Relaxed structures: BiTaO4

Superlattices of BiTaO4 and BiNbO4 were built with (001) interfaces. Each has n planes of Ta and then n of Nb, and n was varied. Each stands free: its atoms and lattice relaxed, so the two kinds of layer share one in-plane lattice. The two pure crystals are given unstrained, in the same structure.

Bi2TaNbO8 (P2), 1 + 1 superlattice, relaxed in r2SCAN (VASP):
{"group": "P2", "cell": {"a": 5.273, "b": 5.653, "c": 5.392, "beta": 96.38}, "sites": [["Bi", "1a", 0, 0.2213, 0], ["Bi", "1b", 0, 0.784, 0.5], ["Nb", "1c", 0.5, 0.6814, 0], ["O", "2e", 0.2509, 0.8995, 0.8664], ["O", "2e", 0.2513, 0.0982, 0.3649], ["O", "2e", 0.2858, 0.4252, 0.762], ["O", "2e", 0.2876, 0.5729, 0.2628], ["Ta", "1d", 0.5, 0.3217, 0.5]]}

Bi2TaNbO8 (P2), 1 + 1 superlattice, relaxed in PBEsol (VASP):
{"group": "P2", "cell": {"a": 5.267, "b": 5.604, "c": 5.373, "beta": 96.79}, "sites": [["Bi", "1a", 0, 0.2238, 0], ["Bi", "1b", 0, 0.7804, 0.5], ["Nb", "1c", 0.5, 0.6818, 0], ["O", "2e", 0.2511, 0.9031, 0.8665], ["O", "2e", 0.2512, 0.0946, 0.3649], ["O", "2e", 0.2833, 0.4298, 0.7579], ["O", "2e", 0.2851, 0.5689, 0.2583], ["Ta", "1d", 0.5, 0.3214, 0.5]]}

Bi2TaNbO8 (P-1), 2 + 2 superlattice, relaxed in PBEsol (VASP):
{"group": "P-1", "cell": {"a": 5.267, "b": 5.604, "c": 10.747, "alpha": 90.02, "beta": 96.79, "gamma": 90.03}, "sites": [["Bi", "2i", 0.0012, 0.7752, 0.6251], ["Bi", "2i", 0.0016, 0.2186, 0.8752], ["Nb", "2i", 0.4976, 0.6832, 0.3756], ["O", "2i", 0.25, 0.095, 0.058], ["O", "2i", 0.2509, 0.9053, 0.3082], ["O", "2i", 0.2515, 0.9035, 0.8074], ["O", "2i", 0.2525, 0.0966, 0.5576], ["O", "2i", 0.2812, 0.4301, 0.2542], ["O", "2i", 0.283, 0.5691, 0.5029], ["O", "2i", 0.2852, 0.5698, 0.0049], ["O", "2i", 0.2872, 0.4308, 0.7539], ["Ta", "2i", 0.4984, 0.3227, 0.1256]]}

BiNbO4 (P2/c), relaxed in r2SCAN (VASP):
{"group": "P2/c", "cell": {"a": 5.261, "b": 5.637, "c": 5.384, "beta": 96.08}, "sites": [["Bi", "2e", 0, 0.2251, 0.75], ["Nb", "2f", 0.5, 0.3147, 0.25], ["O", "4g", 0.2535, 0.0963, 0.1119], ["O", "4g", 0.2822, 0.43, 0.5042]]}

BiNbO4 (P2/c), relaxed in PBEsol (VASP):
{"group": "P2/c", "cell": {"a": 5.255, "b": 5.589, "c": 5.363, "beta": 96.51}, "sites": [["Bi", "2e", 0, 0.2271, 0.75], ["Nb", "2f", 0.5, 0.3153, 0.25], ["O", "4g", 0.2532, 0.0936, 0.1129], ["O", "4g", 0.2807, 0.4337, 0.5014]]}
